Relaxed structures: Sn4Se7S

In Sn4Se7S, one Se atom in 21 (site 3 of 3) was replaced by P or Sb. All runs used one cell of 36 atoms, in which the atoms and the lattice relaxed.

Sb substituting for Se (site 3 of 3) in Sn4Se7S (P3m1), 1 in 21, spin-polarized, relaxed in r2SCAN+D3(BJ):
{"group": "R3", "cell": {"a": 13.299, "c": 18.145}, "sites": [["S", "9b", 0.0015, 0.3312, 0.2452], ["Sb", "3a", 0, 0, 0.0639], ["Se", "3a", 0, 0, 0.4153], ["Se", "3a", 0, 0, 0.7545], ["Se", "9b", 0.0013, 0.8348, 0.2496], ["Se", "9b", 0.0124, 0.5069, 0.415], ["Se", "9b", 0.165, 0.6668, 0.5928], ["Se", "9b", 0.1671, 0.3355, 0.4172], ["Se", "9b", 0.1673, 0.166, 0.5882], ["Se", "9b", 0.1717, 0.8281, 0.0785], ["Sn", "9b", 0.0015, 0.1666, 0.5016], ["Sn", "9b", 0.0032, 0.6698, 0.1666], ["Sn", "9b", 0.1607, 0.4936, 0.828], ["Sn", "9b", 0.1672, 0.4992, 0.506]]}

Sb substituting for Se (site 3 of 3) in Sn4Se7S (P3m1), 1 in 21, spin-polarized, relaxed in rVV10:
{"group": "R3", "cell": {"a": 13.765, "c": 17.492}, "sites": [["S", "9b", 0.0032, 0.3297, 0.9163], ["Sb", "3a", 0, 0, 0.7155], ["Se", "3a", 0, 0, 0.0762], ["Se", "3a", 0, 0, 0.4211], ["Se", "9b", 0.0018, 0.8353, 0.9182], ["Se", "9b", 0.0169, 0.509, 0.0775], ["Se", "9b", 0.1661, 0.3376, 0.0806], ["Se", "9b", 0.1673, 0.166, 0.6047], ["Se", "9b", 0.1673, 0.1644, 0.2601], ["Se", "9b", 0.1729, 0.3469, 0.7374], ["Sn", "9b", 0.0022, 0.166, 0.1685], ["Sn", "9b", 0.0081, 0.6737, 0.8295], ["Sn", "9b", 0.1594, 0.4921, 0.493], ["Sn", "9b", 0.1664, 0.4984, 0.1766]]}
